Relaxed structures: LaPd2As2

One point defect at a time was put into LaPd2As2: Pd vacancy; Pd-on-La antisite; La interstitial. The perfect cell has 25 atoms. Its lattice was held, and the atoms relaxed.

A neutral Pd vacancy in LaPd2As2 (I4/mmm), 25-atom cell, relaxed in PBE (VASP):
{"group": "I-4", "cell": {"a": 9.715, "c": 10.54}, "sites": [["As", "4e", 0, 0, 0.3786], ["As", "8g", 0.0919, 0.3135, 0.1218], ["As", "8g", 0.1009, 0.2986, 0.8786], ["La", "2a", 0, 0, 0], ["La", "8g", 0.0998, 0.3003, 0.5002], ["Pd", "2d", 0, 0.5, 0.75], ["Pd", "8g", 0.1005, 0.7987, 0.2517], ["Pd", "8g", 0.1063, 0.8041, 0.7566]]}

A neutral Pd-on-La antisite in LaPd2As2 (I4/mmm), 25-atom cell, relaxed in PBE (VASP):
25
Lattice="2.1724 6.5171 -5.27 6.5171 -2.1724 -5.27 -2.1724 -6.5171 -5.27" pbc="T T T"
Pd 6.458 0.043 -13.151
Pd 4.233 -2.164 -13.132
As 6.432 -2.156 -11.787
La 4.244 -4.345 -10.526
Pd 1.331 -0.025 -10.526
La 4.313 -0.001 -10.526
As 2.141 -6.532 -9.267
As 6.432 -2.156 -9.264
As 6.451 2.205 -9.262
As 2.092 -2.196 -9.222
As 2.092 2.184 -9.227
Pd 4.233 -2.164 -7.919
Pd -0.081 -2.129 -7.905
Pd 6.458 0.043 -7.9
Pd 4.26 2.12 -7.937
Pd 2.088 -4.397 -7.844
Pd 2.14 0 -7.748
As -0.08 -4.334 -6.554
As 4.264 4.321 -6.56
As 4.278 -4.312 -6.519
As 4.313 -0.015 -6.514
La 2.098 -2.199 -5.256
La 2.105 2.235 -5.256
Pd 2.14 0 -2.763
Pd -0.081 -2.129 -2.607

A neutral La interstitial in LaPd2As2 (I4/mmm), 25-atom cell, relaxed in PBE (VASP):
26
Lattice="2.1724 6.5171 -5.27 6.5171 -2.1724 -5.27 -2.1724 -6.5171 -5.27" pbc="T T T"
Pd 6.81 0.116 -13.423
Pd 4.534 -1.983 -12.892
As 6.523 -1.508 -11.559
La 4.069 -4.178 -10.343
La 4.402 0.059 -10.152
Pd 7.975 2.308 -9.913
As 2.031 -1.898 -9.219
As 2.236 -6.489 -9.128
As 6.145 2.097 -8.301
Pd 2.244 -4.104 -8.02
Pd 6.768 -0.297 -7.864
Pd 4.401 -2.207 -7.767
Pd 3.733 2.046 -7.762
Pd 2.107 -0.11 -7.436
La 0.055 -2.175 -7.016
As 0.365 -5.007 -6.67
As 4.166 -4.512 -6.502
As 4.472 -0.041 -6.462
As 4.374 4.157 -6.455
La -1.922 -6.116 -5.246
La 2.312 1.877 -5.018
La 2.73 -2.403 -4.946
As 0.071 -3.756 -4.354
As -0.067 -0.307 -3.929
Pd 2.099 -0.502 -2.789
Pd -0.083 -2.12 -2.099
